Hf6AlAs2 (P-62m)

The starting structure is a calculated one from the Alexandria database (agm002249453).

How was it computed?
r2SCAN: meta-GGA DFT (our DFT code), gave the structure
PBEsol: plane-wave DFT (our DFT code), relaxed for itself
SevenNet-l3i5: machine-learned potential, relaxed for itself

Computing times, on virtual CPUs of a shared AMD EPYC server
Method | k-points | One run
r2SCAN (our DFT code) | 5×5×8 | 78 s on 1 CPU
r2SCAN (VASP) | 5×5×8 | not given
PBEsol (our DFT code) | 5×5×8 | 54 s on 1 CPU
TM (VASP) | 5×5×8 | not given
r2SCAN+SOC (our DFT code) | 5×5×8 | 2.1 min on 2 CPUs
HSE06 (our DFT code) | 5×5×8 | 86 s on 8 CPUs
SevenNet-l3i5 | n/a | under 1 s on 1 CPU
One run is the wall time to compute the 9-atom cell from scratch, at fixed geometry with those k-points, plus any analysis of its bands, orbitals and charges, which differs between methods.

The density of states is a broadened average over interpolated bands, and can be 20% or more from the value at the Fermi level itself.

Where are the atoms?
data_Hf6AlAs2
_symmetry_space_group_name_H-M 'P-62m'
_symmetry_Int_Tables_number 189
_cell_length_a 7.248
_cell_length_b 7.248
_cell_length_c 3.85
_cell_angle_alpha 90
_cell_angle_beta 90
_cell_angle_gamma 120
loop_
_atom_site_label
_atom_site_fract_x
_atom_site_fract_y
_atom_site_fract_z
Al1 0 0 0
As1 0.3333 0.6667 0.5
Hf1 0 0.4084 0
Hf2 0 0.7481 0.5

What is known of its stability?
At 0 K, PBEsol finds no imaginary vibration at the zone centre.

What does the calculation predict?
Property | Method and value
Formation energy (eV/atom) | r2SCAN gives −0.702, PBEsol gives −0.652, SevenNet-l3i5 gives −0.585
Volume per atom (Å³) | r2SCAN gives 19.46, PBEsol gives 19.03, SevenNet-l3i5 gives 19.84
Bulk modulus (GPa) | PBEsol gives 137, SevenNet-l3i5 gives 121
Density of states at E_F (states/eV per atom) | r2SCAN gives 0.26, PBEsol gives 0.28
Shear modulus (GPa) | PBEsol gives 73, SevenNet-l3i5 gives 33
Debye temperature from elasticity (K) | PBEsol gives 306, SevenNet-l3i5 gives 209
Highest phonon at Γ (cm⁻¹) | PBEsol gives 445, SevenNet-l3i5 gives 348

It has no band gap in r2SCAN, and the states at the Fermi level are mainly Hf d. It has none in HSE06 either.